Relaxed structures: GaAl4As5

Biaxial strain was applied to GaAl4As5 in the (0001) plane. Positive strain is tensile. Indices refer to the conventional cell of the ordered crystal (R3m). On the cubic axes of the simpler crystal in which Al and Ga aren't told apart, (0001) is of the type {111}. The atoms and the rest of the lattice relaxed, so that the only stress is the imposed one.

GaAl4As5 (R3m), +1.2% biaxial strain in the (0001) plane, relaxed in PBE (VASP):
{"group": "R3m", "cell": {"a": 4.106, "c": 49.351}, "sites": [["Al", "3a", 0, 0, 0.0001], ["Al", "3a", 0, 0, 0.2003], ["Al", "3a", 0, 0, 0.4001], ["Al", "3a", 0, 0, 0.6002], ["As", "3a", 0, 0, 0.1501], ["As", "3a", 0, 0, 0.3498], ["As", "3a", 0, 0, 0.5499], ["As", "3a", 0, 0, 0.7496], ["As", "3a", 0, 0, 0.9498], ["Ga", "3a", 0, 0, 0.8001]]}

GaAl4As5 (R3m), +2.4% biaxial strain in the (0001) plane, relaxed in PBE (VASP):
{"group": "R3m", "cell": {"a": 4.155, "c": 49.088}, "sites": [["Al", "3a", 0, 0, 0.3996], ["Al", "3a", 0, 0, 0.5997], ["Al", "3a", 0, 0, 0.7995], ["Al", "3a", 0, 0, 0.9997], ["As", "3a", 0, 0, 0.0503], ["As", "3a", 0, 0, 0.2506], ["As", "3a", 0, 0, 0.4503], ["As", "3a", 0, 0, 0.6504], ["As", "3a", 0, 0, 0.85], ["Ga", "3a", 0, 0, 0.1997]]}

GaAl4As5 (R3m), +3.6% biaxial strain in the (0001) plane, relaxed in PBE (VASP):
{"group": "R3m", "cell": {"a": 4.204, "c": 48.837}, "sites": [["Al", "3a", 0, 0, 0.3995], ["Al", "3a", 0, 0, 0.5996], ["Al", "3a", 0, 0, 0.7993], ["Al", "3a", 0, 0, 0.9996], ["As", "3a", 0, 0, 0.0505], ["As", "3a", 0, 0, 0.2507], ["As", "3a", 0, 0, 0.4504], ["As", "3a", 0, 0, 0.6506], ["As", "3a", 0, 0, 0.8501], ["Ga", "3a", 0, 0, 0.1996]]}

GaAl4As5 (R3m), +3.6% biaxial strain in the (0001) plane, other dimensions held, relaxed in PBE (VASP):
{"group": "R3m", "cell": {"a": 4.204, "c": 49.627}, "sites": [["Al", "3a", 0, 0, 0.3997], ["Al", "3a", 0, 0, 0.5998], ["Al", "3a", 0, 0, 0.7995], ["Al", "3a", 0, 0, 0.9998], ["As", "3a", 0, 0, 0.0503], ["As", "3a", 0, 0, 0.2506], ["As", "3a", 0, 0, 0.4502], ["As", "3a", 0, 0, 0.6504], ["As", "3a", 0, 0, 0.85], ["Ga", "3a", 0, 0, 0.1998]]}
